Relaxed structures: AuGaTe2

In AuGaTe2, one Ga atom in 8 (next to 1 Au and 4 Te) was replaced by Si or Cd. All runs used one cell of 32 atoms, in which the atoms and the lattice relaxed.

AuGaTe2 (P1), relaxed in r2SCAN+D3(BJ)-ATM:
32
Lattice="-4.9712 7.5764 -0.0096 5.6077 3.5325 -7.3188 -6.7884 -3.9416 -7.2577" pbc="T T T"
Au -2.002 3.387 -12.337
Te -4.123 2.682 -10.856
Te 0.219 2.656 -10.869
Te -2.135 -0.905 -10.799
Te -2.765 6.645 -10.821
Ga -9.184 5.124 -10.021
Ga -4.843 5.098 -10.034
Ga -0.501 5.073 -10.047
Te -5.161 5.203 -7.455
Te -0.819 5.178 -7.468
Te 3.523 5.152 -7.481
Te -4.531 -2.348 -7.433
Au -11.745 3.628 -7.265
Au -7.403 3.603 -7.278
Au -3.062 3.577 -7.29
Au 1.28 3.551 -7.303
Te -2.08 1.073 -7.158
Te -2.709 8.624 -7.181
Te 1.632 8.598 -7.194
Te -6.422 1.098 -7.146
Ga -4.361 1.98 -5.858
Ga -0.019 1.954 -5.871
Ga -0.648 9.505 -5.894
Ga -8.702 2.005 -5.846
Au -3.897 7.38 -5.053
Au 0.445 7.354 -5.066
Au -3.268 -0.171 -5.031
Te -1.677 6.649 -3.585
Te -6.018 6.675 -3.572
Te -4.03 3.087 -3.515
Te 0.311 3.062 -3.528
Ga -1.767 1.515 -2.741

AuGaTe2 (P1), relaxed in HSE06+D3(BJ):
32
Lattice="-4.887 7.1937 -0.0191 5.596 3.4183 -7.1024 -6.7247 -3.7669 -6.9825" pbc="T T T"
Au -1.869 3.194 -11.854
Te -2.138 -0.73 -10.459
Te -2.723 6.461 -10.503
Te -3.969 2.509 -10.365
Te 0.333 2.507 -10.39
Ga -9.09 4.935 -9.686
Ga -4.788 4.933 -9.711
Ga -0.486 4.931 -9.736
Au 1.332 3.425 -7.165
Te -5.086 5.023 -7.151
Te -0.784 5.02 -7.176
Te 3.518 5.018 -7.202
Te -4.501 -2.169 -7.107
Au -7.271 3.429 -7.115
Au -2.969 3.427 -7.14
Te -6.349 0.914 -6.955
Te -2.048 0.912 -6.98
Te -2.633 8.103 -7.025
Te 1.669 8.101 -7.05
Ga -0.603 9.065 -5.789
Ga -8.621 1.878 -5.695
Ga -4.32 1.876 -5.72
Ga -0.018 1.874 -5.745
Au -3.163 -0.227 -4.777
Au -3.748 6.965 -4.821
Au 0.554 6.963 -4.846
Te 0.285 3.039 -3.451
Te -4.017 3.041 -3.426
Te -1.546 6.278 -3.357
Te -5.848 6.28 -3.332
Ga -1.78 1.511 -2.659
Au -4.849 7.199 -0.107

Si substituting for Ga (next to 1 Au and 4 Te) in AuGaTe2 (P1), 1 in 8, relaxed in r2SCAN+D3(BJ):
32
Lattice="-5.0215 7.4764 -0.0064 5.6631 3.4795 -7.3194 -6.7051 -3.7852 -7.0944" pbc="T T T"
Au -1.872 3.346 -12.261
Au -6.185 3.712 -11.862
Te -3.885 2.473 -10.725
Te 0.338 2.676 -10.713
Te -2.787 6.514 -10.684
Te -2.207 -0.518 -10.629
Si -4.801 4.897 -10.12
Ga -0.423 5.083 -9.922
Ga -4.169 -2.176 -9.819
Te 3.56 5.092 -7.551
Te -5.127 5.171 -7.606
Au 1.337 3.503 -7.298
Au -7.368 3.584 -7.261
Te -0.753 5.161 -7.343
Te -4.409 -2.206 -7.22
Au -3.008 3.601 -7.234
Au -6.673 -3.748 -7.078
Te -6.349 1.096 -7.056
Te -2.073 1.074 -7.056
Te 1.568 8.448 -7.126
Te -2.668 8.479 -7.143
Ga 0.046 1.929 -5.866
Ga -8.641 2.039 -5.78
Ga -4.321 2.048 -5.761
Ga -0.692 9.522 -5.828
Au -3.87 7.259 -5.034
Au -3.173 -0.06 -4.814
Te -5.944 6.458 -3.554
Te 0.241 3.038 -3.521
Te -1.668 6.653 -3.456
Te -4.045 3.179 -3.438
Ga -1.803 1.419 -2.805

Si substituting for Ga (next to 1 Au and 4 Te) in AuGaTe2 (P1), 1 in 8, relaxed in rVV10:
32
Lattice="-5.1392 7.4288 -0.0938 5.8195 3.5587 -7.5094 -6.8425 -3.6649 -7.1435" pbc="T T T"
Au -1.851 3.484 -12.467
Au -6.307 3.76 -12.152
Te -3.922 2.593 -10.928
Te 0.422 2.774 -10.909
Te -2.903 6.744 -10.928
Te -2.155 -0.36 -10.757
Si -4.941 5.07 -10.353
Ga -0.427 5.258 -10.174
Ga -4.254 -2.023 -9.948
Te -5.238 5.278 -7.778
Te 3.668 5.183 -7.74
Au 1.391 3.571 -7.523
Te -0.756 5.255 -7.526
Au -7.522 3.651 -7.444
Au -3.065 3.672 -7.431
Te -2.718 8.439 -7.372
Te 1.65 8.409 -7.396
Te -4.505 -2.07 -7.288
Te -6.464 1.117 -7.162
Te -2.095 1.101 -7.171
Ga -0.68 9.557 -6.095
Ga 0.075 2.026 -5.979
Ga -8.829 2.131 -5.875
Ga -4.398 2.142 -5.851
Au -3.941 7.228 -5.184
Au -3.212 -0.018 -4.849
Te -6.035 6.345 -3.691
Te 0.271 3.164 -3.594
Te -1.656 6.577 -3.598
Te -4.19 3.37 -3.508
Ga -1.874 1.474 -2.894
Au -5.108 7.441 -0.153

Si substituting for Ga (next to 1 Au and 4 Te) in AuGaTe2 (P1), 1 in 8, relaxed in r2SCAN+D3(BJ)-ATM:
32
Lattice="-5.041 7.5732 0.0093 5.6583 3.4913 -7.3367 -6.722 -3.843 -7.15" pbc="T T T"
Au -1.913 3.36 -12.331
Au -6.222 3.772 -11.894
Te -3.92 2.499 -10.778
Te 0.304 2.687 -10.784
Te -2.279 -0.529 -10.699
Te -2.781 6.529 -10.726
Si -4.8 4.914 -10.161
Ga -0.435 5.087 -9.963
Ga -4.18 -2.221 -9.874
Te 3.559 5.105 -7.563
Te -5.142 5.192 -7.645
Te -0.759 5.171 -7.383
Te -4.415 -2.277 -7.273
Au 1.327 3.51 -7.311
Au -7.395 3.605 -7.296
Au -3.028 3.614 -7.267
Au -6.69 -3.813 -7.113
Te -6.373 1.118 -7.093
Te -2.083 1.091 -7.094
Te -2.691 8.588 -7.135
Te 1.543 8.552 -7.109
Ga 0.033 1.93 -5.88
Ga -8.664 2.054 -5.81
Ga -4.337 2.053 -5.793
Ga -0.719 9.626 -5.801
Au -3.905 7.362 -5.033
Au -3.207 -0.073 -4.886
Te -6.003 6.578 -3.573
Te 0.236 3.041 -3.53
Te -4.038 3.154 -3.453
Te -1.699 6.762 -3.455
Ga -1.792 1.429 -2.796

Si substituting for Ga (next to 1 Au and 4 Te) in AuGaTe2 (P1), 1 in 8, relaxed in HSE06+D3(BJ):
32
Lattice="-4.9708 7.1662 -0.0595 5.6781 3.4357 -7.2 -6.5157 -3.4956 -6.7034" pbc="T T T"
Au -1.638 3.493 -11.675
Au -5.913 3.623 -11.466
Te -2.72 6.629 -10.359
Te 0.587 2.69 -10.263
Te -1.922 -0.263 -10.199
Te -3.633 2.573 -10.194
Si -4.756 5.065 -9.756
Ga -0.363 5.126 -9.684
Ga -3.957 -1.87 -9.396
Au -2.936 3.409 -7.38
Au 1.37 3.364 -7.415
Te 3.581 4.946 -7.283
Au -7.206 3.514 -7.15
Te -4.997 5.104 -7.242
Te -0.728 5.005 -7.129
Te 1.641 7.968 -7.096
Te -2.591 8.073 -6.982
Te -4.334 -2.019 -6.84
Te -1.961 0.956 -6.815
Te -6.223 1.044 -6.718
Ga -0.564 9.219 -5.866
Ga 0.115 2.024 -5.738
Ga -4.166 2.124 -5.616
Ga -8.5 2.148 -5.528
Au -3.716 7.075 -4.764
Au -3.024 0.014 -4.531
Te 0.303 3.143 -3.424
Te -3.99 3.248 -3.307
Te -5.753 6.287 -3.275
Te -1.489 6.341 -3.331
Ga -1.757 1.594 -2.64
Au -4.975 7.018 -0.418

Cd substituting for Ga (next to 1 Au and 4 Te) in AuGaTe2 (P1), 1 in 8, relaxed in r2SCAN+D3(BJ):
32
Lattice="-5.0357 7.5335 0.0211 5.6187 3.4387 -7.2803 -6.7606 -3.8696 -7.2025" pbc="T T T"
Au -1.146 -0.43 -14.453
Au -2.014 3.232 -12.344
Te -2.252 -0.754 -10.753
Te -4.09 2.492 -10.825
Te 0.202 2.59 -10.832
Te -2.614 6.609 -10.758
Ga -0.491 5.017 -10
Cd -4.964 5.082 -9.93
Ga -9.267 5.199 -9.913
Te -0.753 5.113 -7.399
Te 3.552 5.089 -7.429
Te -4.509 -2.274 -7.34
Au 1.328 3.473 -7.271
Te -2.075 1.036 -7.164
Au -3.002 3.583 -7.242
Te -2.742 8.494 -7.16
Te -6.443 1.157 -7.14
Au -7.431 3.675 -7.137
Te -5.128 5.146 -7.126
Te 1.568 8.496 -7.083
Ga 0.011 1.857 -5.856
Ga -4.356 1.996 -5.845
Ga -0.729 9.365 -5.77
Ga -8.705 1.99 -5.726
Au -3.996 7.176 -5.096
Au -3.289 -0.198 -5.049
Au 0.434 7.287 -4.873
Te 0.282 3.046 -3.543
Te -3.993 3.075 -3.486
Te -6.126 6.64 -3.521
Te -1.798 6.642 -3.516
Ga -1.775 1.524 -2.73

Cd substituting for Ga (next to 1 Au and 4 Te) in AuGaTe2 (P1), 1 in 8, relaxed in rVV10:
32
Lattice="-5.1308 7.502 -0.0611 5.7828 3.5432 -7.4879 -6.8846 -3.7723 -7.2498" pbc="T T T"
Au -1.958 3.388 -12.551
Te -4.08 2.609 -11.014
Te 0.322 2.691 -11.035
Te -2.667 6.846 -11.026
Te -2.255 -0.541 -10.929
Ga -0.47 5.196 -10.263
Cd -5.018 5.267 -10.169
Ga -4.277 -2.176 -10.081
Te -0.763 5.214 -7.604
Te 3.643 5.193 -7.637
Au 1.372 3.54 -7.512
Au -3.052 3.647 -7.464
Te -4.612 -2.175 -7.435
Te -2.765 8.473 -7.387
Te 1.665 8.478 -7.382
Te -2.081 1.042 -7.299
Te -6.542 1.146 -7.256
Au -7.575 3.71 -7.347
Te -5.243 5.233 -7.33
Ga 0.033 1.961 -5.977
Ga -4.417 2.075 -5.962
Ga -0.683 9.407 -6.028
Ga -8.878 2.062 -5.832
Au -3.996 7.246 -5.169
Au -3.311 -0.167 -5.094
Au 0.52 7.287 -5.081
Te -4.109 3.216 -3.564
Te 0.283 3.211 -3.628
Te -6.181 6.648 -3.607
Te -1.718 6.598 -3.648
Ga -1.809 1.636 -2.785
Au -5.161 7.459 -0.106

Cd substituting for Ga (next to 1 Au and 4 Te) in AuGaTe2 (P1), 1 in 8, relaxed in r2SCAN+D3(BJ)-ATM:
32
Lattice="-5.0628 7.645 0.029 5.621 3.4634 -7.2955 -6.7442 -3.8992 -7.2037" pbc="T T T"
Au -6.176 7.212 -14.421
Au -2.028 3.275 -12.394
Te -4.107 2.539 -10.876
Te 0.183 2.65 -10.87
Te -2.604 6.663 -10.756
Te -2.221 -0.783 -10.743
Ga -0.485 5.069 -9.994
Cd -4.951 5.126 -9.924
Ga -9.266 5.282 -9.901
Te 3.565 5.11 -7.438
Te -0.748 5.166 -7.392
Te -4.472 -2.309 -7.333
Au 1.321 3.512 -7.269
Te -2.085 1.095 -7.168
Au -3.012 3.636 -7.224
Te -2.767 8.65 -7.172
Te -6.447 1.214 -7.147
Au -7.435 3.73 -7.129
Te -5.125 5.217 -7.118
Te 1.541 8.624 -7.082
Ga 0.011 1.886 -5.858
Ga -4.363 2.04 -5.833
Ga -0.75 9.499 -5.765
Ga -8.7 2.035 -5.717
Au -3.299 -0.163 -5.059
Au -4.041 7.29 -5.146
Au 0.396 7.394 -4.886
Te -3.983 3.098 -3.465
Te 0.292 3.051 -3.532
Te -6.159 6.756 -3.549
Te -1.847 6.76 -3.548
Ga -1.764 1.524 -2.728
